Relaxed structures: W4SSe7

In W4SSe7, every W atom was replaced by Nb, Mo or Sn. Each began in the structure of W4SSe7, and the atoms and the lattice relaxed within its symmetry.

Sn4SSe7 (Pm), held on the lattice of W4SSe7, relaxed in PBE+D3(BJ) (VASP):
{"group": "Pm", "cell": {"a": 5.652, "b": 3.264, "c": 12.729, "beta": 90.01}, "sites": [["S", "1a", 0.292, 0, 0.1053], ["Se", "1a", 0.2565, 0, 0.3965], ["Se", "1a", 0.6537, 0, 0.5569], ["Se", "1a", 0.7459, 0, 0.9269], ["Se", "1b", 0.2135, 0.5, 0.9063], ["Se", "1b", 0.2383, 0.5, 0.6], ["Se", "1b", 0.7521, 0.5, 0.0783], ["Se", "1b", 0.8468, 0.5, 0.4382], ["Sn", "1a", 0.3995, 0, 0.7668], ["Sn", "1a", 0.6157, 0, 0.2554], ["Sn", "1b", 0.1029, 0.5, 0.2257], ["Sn", "1b", 0.8832, 0.5, 0.7437]]}
